Hexagonal Ag3Zn3Al from first principles

The starting structure is a calculated one from the Alexandria database (agm005887824).

Our DFT code relaxed the cell in r2SCAN, with our DFT code's soft PAW datasets, plane waves to 500 eV, Gaussian smearing of 0.1 eV. A copy was also relaxed with PBEsol (our DFT code) and the machine-learned potential PET-OMat-S.

Computing times, on virtual CPUs of a shared Intel Xeon server
Method | k-points | One run
r2SCAN (our DFT code) | 5×5×8 | 2 min on 1 CPU
r2SCAN (VASP) | 5×5×8 | not given
PBEsol (our DFT code) | 5×5×8 | 87 s on 1 CPU
r2SCAN+SOC (our DFT code) | 5×5×8 | 2.8 min on 2 CPUs
HSE06 (our DFT code) | 5×5×8 | 87 s on 12 CPUs
PET-OMat-S | n/a | under 1 s on 1 CPU
One run is the wall time to compute the 14-atom cell from scratch, at fixed geometry with those k-points, plus any analysis of its bands, orbitals and charges, which differs between methods.

The density of states is a broadened average over interpolated bands, and can be 20% or more from the value at the Fermi level itself.

{"space_group": "P63/m (No. 176)", "abc_angstrom": [7.486, 7.486, 4.476], "angles": [90, 90, 120], "sites": [["Al", "2c", 0.3333, 0.6667, 0.25], ["Zn", "6h", 0.1843, 0.2319, 0.25], ["Ag", "6h", 0.4634, 0.0945, 0.25]]}

Property | r2SCAN | PBEsol | PET-OMat-S
Formation energy (eV/atom) | −0.038 | −0.080 | −0.056
Volume per atom (Å³) | 15.52 | 15.21 | 16.07
Bulk modulus (GPa) | n/a | 111 | 84
Density of states within 0.4 eV of E_F (states/eV per atom) | 0.23 | 0.24 | n/a
Highest phonon at Γ (cm⁻¹) | n/a | 247 | 197

It has no band gap in r2SCAN. It has none in HSE06 either.

At 0 K, PBEsol finds no imaginary vibration at the zone centre.